Relaxed structures: TaN

In TaN, every N atom was replaced by C or P. Each began in the structure of TaN, and the atoms and the lattice relaxed within its symmetry.

TaP (P63mc), unstable to distortion according to a learned potential, relaxed in r2SCAN+rVV10 (VASP):
{"group": "P6_3mc", "cell": {"a": 3.43, "c": 7.604}, "sites": [["P", "2b", "1/3", "2/3", 0.3503], ["Ta", "2b", "1/3", "2/3", 0.0347]]}
